Relaxed structures: LiLa2RuO6

In LiLa2RuO6, every Li atom was replaced by Na or K. Each began in the structure of LiLa2RuO6, and the atoms and the lattice relaxed within its symmetry.

LiLa2RuO6 (C2/m), spin-polarized, not the ground state, relaxed in HSEsol:
{"group": "C2/m", "cell": {"a": 9.521, "b": 5.426, "c": 5.551, "beta": 125.46}, "sites": [["La", "4i", 0.2487, 0.5, 0.2572], ["Li", "2a", 0, 0, 0], ["O", "4i", 0.2398, 0.5, 0.8237], ["O", "8j", 0.0465, 0.2551, 0.3062], ["Ru", "2d", 0, 0.5, 0.5]]}

NaLa2RuO6 (C2/m), spin-polarized, not the ground state, unstable to distortion according to a learned potential, relaxed in PBEsol:
{"group": "C2/m", "cell": {"a": 9.765, "b": 5.59, "c": 5.733, "beta": 123.63}, "sites": [["La", "4i", 0.2475, 0, 0.7289], ["Na", "2a", 0, 0, 0], ["O", "4i", 0.2232, 0.5, 0.8349], ["O", "8j", 0.0669, 0.2597, 0.3377], ["Ru", "2d", 0, 0.5, 0.5]]}

NaLa2RuO6 (C2/m), spin-polarized, not the ground state, unstable to distortion according to a learned potential, relaxed in r2SCAN:
{"group": "C2/m", "cell": {"a": 9.835, "b": 5.627, "c": 5.758, "beta": 124.03}, "sites": [["La", "4i", 0.2481, 0, 0.7314], ["Na", "2a", 0, 0, 0], ["O", "4i", 0.2248, 0.5, 0.8335], ["O", "8j", 0.0639, 0.2605, 0.3349], ["Ru", "2d", 0, 0.5, 0.5]]}

NaLa2RuO6 (C2/m), spin-polarized, not the ground state, unstable to distortion according to a learned potential, relaxed in HSEsol:
{"group": "C2/m", "cell": {"a": 9.731, "b": 5.559, "c": 5.7, "beta": 123.81}, "sites": [["La", "4i", 0.2478, 0, 0.7306], ["Na", "2a", 0, 0, 0], ["O", "4i", 0.2231, 0.5, 0.8318], ["O", "8j", 0.0646, 0.2609, 0.3365], ["Ru", "2d", 0, 0.5, 0.5]]}

KLa2RuO6 (C2/m), spin-polarized, not the ground state, unstable to distortion according to a learned potential, relaxed in PBEsol:
{"group": "C2/m", "cell": {"a": 10.059, "b": 5.71, "c": 5.874, "beta": 118.77}, "sites": [["K", "2a", 0, 0, 0], ["La", "4i", 0.243, 0, 0.714], ["O", "4i", 0.1874, 0.5, 0.8377], ["O", "8j", 0.0905, 0.2654, 0.3772], ["Ru", "2d", 0, 0.5, 0.5]]}

KLa2RuO6 (C2/m), spin-polarized, not the ground state, unstable to distortion according to a learned potential, relaxed in r2SCAN:
{"group": "C2/m", "cell": {"a": 10.115, "b": 5.749, "c": 5.919, "beta": 119.08}, "sites": [["K", "2a", 0, 0, 0], ["La", "4i", 0.2428, 0, 0.7152], ["O", "4i", 0.1891, 0.5, 0.8365], ["O", "8j", 0.0889, 0.2661, 0.3766], ["Ru", "2d", 0, 0.5, 0.5]]}

KLa2RuO6 (C2/m), spin-polarized, not the ground state, unstable to distortion according to a learned potential, relaxed in HSEsol:
{"group": "C2/m", "cell": {"a": 10.023, "b": 5.684, "c": 5.853, "beta": 119.1}, "sites": [["K", "2a", 0, 0, 0], ["La", "4i", 0.2433, 0, 0.7152], ["O", "4i", 0.1879, 0.5, 0.8353], ["O", "8j", 0.089, 0.2667, 0.3773], ["Ru", "2d", 0, 0.5, 0.5]]}
